Crystal record: V2Pd3Pt3 (Fmmm)

This crystal was modelled from VPd3 (Pm-3m) by replacing 50% of the Pd by Au in an ordered pattern, then replacing Au by Pt.

Structure relaxed by r2SCAN in our DFT code. Also run on that structure: LDA+SOC (VASP). Relaxed separately: the hybrid HSE06 (our DFT code) and PBEsol (our DFT code).

Computing times, on virtual CPUs of a shared AMD EPYC server
Method | k-points | One run
r2SCAN (our DFT code) | 9×9×9 | 2.2 min on 2 CPUs
r2SCAN (VASP) | 9×9×9 | not given
PBEsol (our DFT code) | 9×9×9 | 2.2 min on 1 CPU
LDA+SOC (VASP) | 9×9×9 | not given
OFR2 (VASP) | 9×9×9 | not given
r2SCAN+rVV10 (our DFT code) | 9×9×9 | 1.9 min on 2 CPUs
HSE06 (our DFT code) | 7×7×7 | 77 s on 12 CPUs
PBEsol+DMFT (w2dynamics) | 8×8×8 | not given
One run is the wall time to compute the 8-atom cell from scratch, at fixed geometry with those k-points, plus any analysis of its bands, orbitals and charges, which differs between methods. DMFT's k-points and times are for primitive cells, which can have fewer atoms, and one run covers its bands and all the iterations of its loop.

r2SCAN tends to overstate a metal's moments. HSE06 tends to make a metal's bands too wide and its moments too large, so a GGA is often nearer to measurement. The density of states is a broadened average over interpolated bands, and can be 20% or more from the value at the Fermi level itself. Bulk V2Pd3Pt3 was computed with parallel spins. At its relaxed geometry under PBEsol, the lower of two antiparallel starts ends within 15 meV per magnetic atom, so the true order is left open. That test may not hold for r2SCAN, which finds much larger moments.

The crystal is orthorhombic, Fmmm (No. 69), with a = 7.741 Å, b = 7.758 Å, c = 7.812 Å. Its sites are V 8d (1/4, 0, 1/4); Pt 8c (0, 1/4, 1/4), 4a (0, 0, 0); Pd 8e (1/4, 1/4, 0), 4b (0, 0, 1/2).

Property | r2SCAN | HSE06 | PBEsol | LDA+SOC
Formation energy (eV/atom) | −0.417 | −0.603 | −0.366 | n/a
Spin moment per atom (μB) | 0.33 | 0.40 | 0.29 | 0.29
Volume per atom (Å³) | 14.66 | 14.81 | 14.29 | n/a
Bulk modulus (GPa) | 215 | 205 | 244 | n/a
Density of states at E_F (states/eV per atom) | 0.90 | 0.48 | 1.10 | 1.15
Shear modulus (GPa) | 100 | 97 | 110 | n/a
Debye temperature from elasticity (K) | 360 | 356 | 377 | n/a
Highest phonon at Γ (cm⁻¹) | n/a | n/a | 244 | n/a

It has no band gap in r2SCAN, and the states at the Fermi level are mainly V d, Pt d and Pd d. It has none in HSE06 either. Dynamical mean-field theory (PBEsol+DMFT in w2dynamics; U = 5.1 eV and J = 0.7 eV on Pd d; U = 4.9 eV and J = 0.64 eV on V d) describes the paramagnet at 600 K. Such results depend on U and J. The paramagnet is a metal whose quasiparticles are damped, so its mass enhancement is rough. It has a mass enhancement of 2.2 and unscreened d moments of up to 1.4 μB.

At 0 K, PBEsol finds no imaginary vibration at the zone centre.